Relaxed structures: Si3N4

A uniaxial stress strained Si3N4 along [0001]. Positive strain is tensile. The atoms and the rest of the lattice relaxed, so that the only stress is the imposed one.

Si3N4 (P31c), -0.5% uniaxial strain along [0001], relaxed in PBEsol (VASP):
{"group": "P31c", "cell": {"a": 7.783, "c": 5.607}, "sites": [["N", "2a", 0, 0, 0.49], ["N", "2b", "1/3", "2/3", 0.1388], ["N", "6c", 0.0042, 0.3193, 0.2354], ["N", "6c", 0.0453, 0.6559, 0.4689], ["Si", "6c", 0.0828, 0.5706, 0.1957], ["Si", "6c", 0.0863, 0.2534, 0.4892]]}

Si3N4 (P31c), -1% uniaxial strain along [0001], relaxed in PBEsol (VASP):
{"group": "P31c", "cell": {"a": 7.792, "c": 5.578}, "sites": [["N", "2a", 0, 0, 0.0095], ["N", "2b", "1/3", "2/3", 0.3623], ["N", "6c", 0.0043, 0.3196, 0.2644], ["N", "6c", 0.0454, 0.656, 0.0312], ["Si", "6c", 0.0832, 0.5705, 0.3048], ["Si", "6c", 0.0867, 0.2533, 0.0104]]}

Si3N4 (P31c), -1.5% uniaxial strain along [0001], relaxed in PBEsol (VASP):
{"group": "P31c", "cell": {"a": 7.801, "c": 5.55}, "sites": [["N", "2a", 0, 0, 0.491], ["N", "2b", "1/3", "2/3", 0.1367], ["N", "6c", 0.0045, 0.3198, 0.2359], ["N", "6c", 0.0455, 0.6561, 0.4688], ["Si", "6c", 0.0835, 0.5704, 0.1948], ["Si", "6c", 0.0871, 0.2532, 0.49]]}

Si3N4 (P31c), -1.5% uniaxial strain along [0001], other dimensions held, relaxed in PBEsol (VASP):
{"group": "P31c", "cell": {"a": 7.774, "c": 5.55}, "sites": [["N", "2a", 0, 0, 0.0088], ["N", "2b", "1/3", "2/3", 0.3644], ["N", "6c", 0.0036, 0.3196, 0.2635], ["N", "6c", 0.0455, 0.6562, 0.0315], ["Si", "6c", 0.0833, 0.5705, 0.3054], ["Si", "6c", 0.0867, 0.2533, 0.0099]]}
